Sc6InGaAl4N12 (Cm)

This crystal was built from Sc3GaAl2N6 (P3m1; itself made from AlN by substitution) by replacing 50% of the Ga by In in an ordered pattern.

VASP relaxed the cell in r2SCAN, with PBE PAW potentials (N, Al, Sc_sv, Ga_d, In_d), a 520 eV cutoff, Gaussian smearing of 0.02 eV. That geometry also served for the hybrid HSE06 (VASP).

Computing times, on virtual CPUs of a shared Intel Xeon server
Method | k-points | One run
r2SCAN (VASP) | 6×6×6 | 4.7 min on 16 CPUs
RS-DDH (VASP) | 3×3×3 | 30 min on 16 CPUs
HSE06 (VASP) | 3×3×3 | 33 min on 16 CPUs
One run is the wall time to compute the 24-atom cell from scratch, at fixed geometry with those k-points, plus any analysis of its bands, orbitals and charges, which differs between methods. One run of RS-DDH (VASP) leaves out the run for its permittivity.

Method | Band gap (eV) | Formation energy (eV/atom) | Volume per atom (Å³) | Harmonic-mean hole mass (m_e)
r2SCAN | 2.80 | −1.503 | 12.91 | 0.98
HSE06 | 3.62 | n/a | n/a | n/a

In r2SCAN the valence edge is mainly N p; the conduction edge is mainly Sc d.

At 0 K, the machine-learned potential MACE-MPA-0 finds no imaginary vibration in a supercell of 48 atoms. Its r2SCAN energy of mixing from Sc3GaAl2N6 and Sc3InAl2N6 in the P3m1 structure is −3 meV/atom.

The crystal is monoclinic (Cm). Its primitive cell in extended XYZ format, in Å:
24
Lattice="-3.3455 0 0 0 5.8068 -0.0037 1.6727 -2.8933 -15.9473" pbc="T T T"
N -1.673 2.917 -11.337
N 0 0.006 -11.529
N 0 -1.802 -14.19
N -1.673 0.866 -14.133
N -1.673 2.895 -5.843
N 0 0.007 -5.815
N 0 3.888 -8.621
N -1.673 0.953 -8.668
N -1.673 2.917 -0.613
N 0 -0.011 -0.575
N 0 3.874 -3.006
N -1.673 0.968 -2.969
Al -1.673 2.914 -2.488
Al 0 -0.008 -2.465
Al 0 3.847 -0.089
Al -1.673 0.995 -0.121
Sc 0 -1.9 -10.735
Sc -1.673 0.957 -10.799
Sc -1.673 2.895 -7.969
Sc 0 0.01 -7.934
Sc 0 3.871 -5.15
Sc -1.673 0.972 -5.115
In -1.673 2.916 -13.505
Ga 0 0.001 -13.503